Relaxed structures: Cs5HBr3F

In Cs5HBr3F, every Cs atom was replaced by Li, Na or Rb. Each began in the structure of Cs5HBr3F, and the atoms and the lattice relaxed within its symmetry.

Cs5HBr3F (Cm), relaxed in optPBE-vdW (VASP):
{"group": "Cm", "cell": {"a": 16.393, "b": 4.787, "c": 12.021, "beta": 119.43}, "sites": [["Br", "2a", 0.2018, 0, 0.3123], ["Br", "2a", 0.2981, 0.5, 0.7052], ["Br", "2a", 0.4047, 0, 0.0849], ["Cs", "2a", 0.021, 0, 0.9829], ["Cs", "2a", 0.0832, 0.5, 0.4127], ["Cs", "2a", 0.1781, 0, 0.8005], ["Cs", "2a", 0.2885, 0.5, 0.1775], ["Cs", "2a", 0.4199, 0, 0.6121], ["F", "2a", 0.1056, 0.5, 0.8995], ["H", "2a", 0.4991, 0.5, 0.5124]]}

Cs5HBr3F (Cm), relaxed in r2SCAN+SOC (our DFT code):
{"group": "Cm", "cell": {"a": 16.297, "b": 4.775, "c": 12.008, "beta": 118.74}, "sites": [["Br", "2a", 0.0943, 0.5, 0.9123], ["Br", "2a", 0.2017, 0, 0.2936], ["Br", "2a", 0.2974, 0.5, 0.6904], ["Cs", "2a", 0.0803, 0.5, 0.3895], ["Cs", "2a", 0.2225, 0, 0.84], ["Cs", "2a", 0.3215, 0.5, 0.197], ["Cs", "2a", 0.4151, 0, 0.5859], ["Cs", "2a", 0.4806, 0.5, 0.0188], ["F", "2a", 0.3949, 0, 0.0992], ["H", "2a", 0.4918, 0.5, 0.4735]]}

Cs5HBr3F (Cm), relaxed in HSE06 (our DFT code):
{"group": "Cm", "cell": {"a": 16.408, "b": 4.801, "c": 12.136, "beta": 118.02}, "sites": [["Br", "2a", 0.0945, 0.5, 0.907], ["Br", "2a", 0.2001, 0, 0.2959], ["Br", "2a", 0.2999, 0.5, 0.6952], ["Cs", "2a", 0.0867, 0.5, 0.4021], ["Cs", "2a", 0.2258, 0, 0.844], ["Cs", "2a", 0.3188, 0.5, 0.1962], ["Cs", "2a", 0.413, 0, 0.5849], ["Cs", "2a", 0.4845, 0.5, 0.0188], ["F", "2a", 0.3903, 0, 0.0911], ["H", "2a", 0.4864, 0.5, 0.4647]]}

Cs5HBr3F (Cm), relaxed in PBEsol+D3(BJ) (SIESTA):
{"group": "Cm", "cell": {"a": 15.823, "b": 4.562, "c": 11.502, "beta": 119.81}, "sites": [["Br", "2a", 0.0953, 0.5, 0.9204], ["Br", "2a", 0.202, 0, 0.2937], ["Br", "2a", 0.2978, 0.5, 0.683], ["Cs", "2a", 0.0781, 0.5, 0.3845], ["Cs", "2a", 0.2082, 0, 0.8182], ["Cs", "2a", 0.3243, 0.5, 0.2018], ["Cs", "2a", 0.4193, 0, 0.5875], ["Cs", "2a", 0.4757, 0.5, 0.0167], ["F", "2a", 0.3936, 0, 0.1006], ["H", "2a", 0.0057, 0, 0.4936]]}

Li5HBr3F (Cm), unstable to distortion according to a learned potential, relaxed in PBEsol (our DFT code):
{"group": "Cm", "cell": {"a": 12.422, "b": 3.52, "c": 8.931, "beta": 106.81}, "sites": [["Br", "2a", 0.1123, 0, 0.2637], ["Br", "2a", 0.3168, 0, 0.0311], ["Br", "2a", 0.3481, 0.5, 0.6403], ["F", "2a", 0.046, 0.5, 0.9272], ["H", "2a", 0.1038, 0, 0.635], ["Li", "2a", 0.0241, 0.5, 0.7178], ["Li", "2a", 0.1396, 0.5, 0.4698], ["Li", "2a", 0.181, 0.5, 0.0874], ["Li", "2a", 0.2513, 0, 0.75], ["Li", "2a", 0.477, 0.5, 0.9778]]}

Li5HBr3F (Cm), unstable to distortion according to a learned potential, relaxed in HSE06 (our DFT code):
{"group": "Cm", "cell": {"a": 12.551, "b": 3.555, "c": 8.993, "beta": 106.55}, "sites": [["Br", "2a", 0.1119, 0, 0.264], ["Br", "2a", 0.3142, 0, 0.0285], ["Br", "2a", 0.3472, 0.5, 0.6413], ["F", "2a", 0.0459, 0.5, 0.9275], ["H", "2a", 0.1047, 0, 0.6395], ["Li", "2a", 0.0253, 0.5, 0.7199], ["Li", "2a", 0.1422, 0.5, 0.4675], ["Li", "2a", 0.1797, 0.5, 0.0838], ["Li", "2a", 0.2508, 0, 0.7487], ["Li", "2a", 0.478, 0.5, 0.9793]]}

Na5HBr3F (Cm), relaxed in PBEsol (our DFT code):
{"group": "Cm", "cell": {"a": 13.079, "b": 3.832, "c": 9.634, "beta": 117.89}, "sites": [["Br", "2a", 0.0982, 0.5, 0.9022], ["Br", "2a", 0.1966, 0, 0.298], ["Br", "2a", 0.2994, 0.5, 0.697], ["F", "2a", 0.3984, 0, 0.103], ["H", "2a", 0.4782, 0.5, 0.4502], ["Na", "2a", 0.0712, 0.5, 0.3898], ["Na", "2a", 0.2369, 0, 0.8574], ["Na", "2a", 0.3222, 0.5, 0.2027], ["Na", "2a", 0.4145, 0, 0.5791], ["Na", "2a", 0.4843, 0.5, 0.0206]]}

Na5HBr3F (Cm), relaxed in HSE06 (our DFT code):
{"group": "Cm", "cell": {"a": 13.179, "b": 3.873, "c": 9.718, "beta": 117.72}, "sites": [["Br", "2a", 0.0992, 0.5, 0.901], ["Br", "2a", 0.1959, 0, 0.2979], ["Br", "2a", 0.2999, 0.5, 0.6992], ["F", "2a", 0.3984, 0, 0.1024], ["H", "2a", 0.4766, 0.5, 0.447], ["Na", "2a", 0.07, 0.5, 0.3887], ["Na", "2a", 0.2395, 0, 0.8609], ["Na", "2a", 0.3221, 0.5, 0.2035], ["Na", "2a", 0.4127, 0, 0.5791], ["Na", "2a", 0.4858, 0.5, 0.0202]]}

Na5HBr3F (Cm), relaxed in PBEsol+D3(BJ) (SIESTA):
{"group": "Cm", "cell": {"a": 12.861, "b": 3.76, "c": 9.465, "beta": 118.22}, "sites": [["Br", "2a", 0.0968, 0.5, 0.9037], ["Br", "2a", 0.1975, 0, 0.2984], ["Br", "2a", 0.2984, 0.5, 0.6929], ["F", "2a", 0.3991, 0, 0.106], ["H", "2a", 0.4812, 0.5, 0.4553], ["Na", "2a", 0.0703, 0.5, 0.3897], ["Na", "2a", 0.2334, 0, 0.8524], ["Na", "2a", 0.3233, 0.5, 0.2029], ["Na", "2a", 0.4183, 0, 0.5778], ["Na", "2a", 0.4817, 0.5, 0.0209]]}

Rb5HBr3F (Cm), relaxed in PBEsol (our DFT code):
{"group": "Cm", "cell": {"a": 15.28, "b": 4.461, "c": 11.258, "beta": 118.32}, "sites": [["Br", "2a", 0.0951, 0.5, 0.9084], ["Br", "2a", 0.2002, 0, 0.2959], ["Br", "2a", 0.2997, 0.5, 0.694], ["F", "2a", 0.3939, 0, 0.097], ["H", "2a", 0.4873, 0.5, 0.4664], ["Rb", "2a", 0.0828, 0.5, 0.3962], ["Rb", "2a", 0.2245, 0, 0.8416], ["Rb", "2a", 0.3195, 0.5, 0.1969], ["Rb", "2a", 0.4138, 0, 0.5846], ["Rb", "2a", 0.4831, 0.5, 0.0191]]}

Rb5HBr3F (Cm), relaxed in optPBE-vdW (VASP):
{"group": "Cm", "cell": {"a": 15.507, "b": 4.545, "c": 11.396, "beta": 118.91}, "sites": [["Br", "2a", 0.0956, 0.5, 0.9114], ["Br", "2a", 0.2008, 0, 0.2956], ["Br", "2a", 0.2989, 0.5, 0.691], ["F", "2a", 0.396, 0, 0.1015], ["H", "2a", 0.4935, 0.5, 0.4766], ["Rb", "2a", 0.0798, 0.5, 0.3906], ["Rb", "2a", 0.2175, 0, 0.8309], ["Rb", "2a", 0.3211, 0.5, 0.199], ["Rb", "2a", 0.4158, 0, 0.5855], ["Rb", "2a", 0.4809, 0.5, 0.0181]]}

Rb5HBr3F (Cm), relaxed in r2SCAN+SOC (our DFT code):
{"group": "Cm", "cell": {"a": 15.395, "b": 4.525, "c": 11.354, "beta": 118.37}, "sites": [["Br", "2a", 0.0949, 0.5, 0.9099], ["Br", "2a", 0.2008, 0, 0.2949], ["Br", "2a", 0.2987, 0.5, 0.6931], ["F", "2a", 0.3954, 0, 0.0995], ["H", "2a", 0.4889, 0.5, 0.4685], ["Rb", "2a", 0.0809, 0.5, 0.3921], ["Rb", "2a", 0.2237, 0, 0.841], ["Rb", "2a", 0.3206, 0.5, 0.1966], ["Rb", "2a", 0.4143, 0, 0.585], ["Rb", "2a", 0.4817, 0.5, 0.0194]]}

Rb5HBr3F (Cm), relaxed in HSE06 (our DFT code):
{"group": "Cm", "cell": {"a": 15.537, "b": 4.545, "c": 11.479, "beta": 117.94}, "sites": [["Br", "2a", 0.1999, 0, 0.3039], ["Br", "2a", 0.3006, 0.5, 0.7037], ["Br", "2a", 0.4045, 0, 0.0939], ["F", "2a", 0.1073, 0.5, 0.9056], ["H", "2a", 0.015, 0, 0.5376], ["Rb", "2a", 0.0154, 0, 0.9808], ["Rb", "2a", 0.0874, 0.5, 0.4161], ["Rb", "2a", 0.181, 0, 0.8032], ["Rb", "2a", 0.2732, 0.5, 0.1552], ["Rb", "2a", 0.4156, 0, 0.6]]}

Rb5HBr3F (Cm), relaxed in PBEsol+D3(BJ) (SIESTA):
{"group": "Cm", "cell": {"a": 15.047, "b": 4.359, "c": 10.985, "beta": 119.37}, "sites": [["Br", "2a", 0.095, 0.5, 0.9156], ["Br", "2a", 0.2016, 0, 0.2952], ["Br", "2a", 0.2987, 0.5, 0.6869], ["F", "2a", 0.3957, 0, 0.1026], ["H", "2a", 0.4982, 0.5, 0.4829], ["Rb", "2a", 0.0786, 0.5, 0.3877], ["Rb", "2a", 0.2131, 0, 0.8248], ["Rb", "2a", 0.3228, 0.5, 0.1999], ["Rb", "2a", 0.4182, 0, 0.5861], ["Rb", "2a", 0.478, 0.5, 0.0182]]}

Rb5HBr3F (Cm), held on the lattice of Cs5HBr3F, relaxed in r2SCAN (our DFT code):
{"group": "Cm", "cell": {"a": 16.297, "b": 4.775, "c": 12.008, "beta": 118.75}, "sites": [["Br", "2a", 0.0984, 0.5, 0.9058], ["Br", "2a", 0.1988, 0, 0.2976], ["Br", "2a", 0.3015, 0.5, 0.7032], ["F", "2a", 0.3889, 0, 0.0847], ["H", "2a", 0.4823, 0.5, 0.4529], ["Rb", "2a", 0.0892, 0.5, 0.4034], ["Rb", "2a", 0.2309, 0, 0.8516], ["Rb", "2a", 0.3161, 0.5, 0.1947], ["Rb", "2a", 0.4068, 0, 0.5881], ["Rb", "2a", 0.4872, 0.5, 0.0179]]}

Rb5HBr3F (Cm), held on the lattice of Cs5HBr3F, relaxed in PBEsol (our DFT code):
{"group": "Cm", "cell": {"a": 16.074, "b": 4.694, "c": 11.845, "beta": 118.53}, "sites": [["Br", "2a", 0.0983, 0.5, 0.9048], ["Br", "2a", 0.1983, 0, 0.2985], ["Br", "2a", 0.302, 0.5, 0.7028], ["F", "2a", 0.3877, 0, 0.0828], ["H", "2a", 0.4814, 0.5, 0.4524], ["Rb", "2a", 0.0909, 0.5, 0.4076], ["Rb", "2a", 0.2308, 0, 0.851], ["Rb", "2a", 0.3158, 0.5, 0.1957], ["Rb", "2a", 0.4068, 0, 0.5873], ["Rb", "2a", 0.488, 0.5, 0.0173]]}

Rb5HBr3F (Cm), held on the lattice of Cs5HBr3F, relaxed in HSE06 (our DFT code):
{"group": "Cm", "cell": {"a": 16.409, "b": 4.8, "c": 12.139, "beta": 117.98}, "sites": [["Br", "2a", 0.099, 0.5, 0.9037], ["Br", "2a", 0.1973, 0, 0.2992], ["Br", "2a", 0.3027, 0.5, 0.7041], ["F", "2a", 0.3851, 0, 0.078], ["H", "2a", 0.4802, 0.5, 0.449], ["Rb", "2a", 0.0935, 0.5, 0.4129], ["Rb", "2a", 0.2324, 0, 0.8533], ["Rb", "2a", 0.3156, 0.5, 0.1962], ["Rb", "2a", 0.4056, 0, 0.5869], ["Rb", "2a", 0.4887, 0.5, 0.0167]]}

Rb5HBr3F (Cm), held on the lattice of Cs5HBr3F, relaxed in PBEsol+D3(BJ) (SIESTA):
{"group": "Cm", "cell": {"a": 15.821, "b": 4.561, "c": 11.501, "beta": 119.8}, "sites": [["Br", "2a", 0.2014, 0, 0.3033], ["Br", "2a", 0.2999, 0.5, 0.7047], ["Br", "2a", 0.4028, 0, 0.0912], ["F", "2a", 0.1044, 0.5, 0.9023], ["H", "2a", 0.0132, 0, 0.5353], ["Rb", "2a", 0.0151, 0, 0.9827], ["Rb", "2a", 0.0892, 0.5, 0.4128], ["Rb", "2a", 0.181, 0, 0.8023], ["Rb", "2a", 0.275, 0.5, 0.1569], ["Rb", "2a", 0.4181, 0, 0.6086]]}
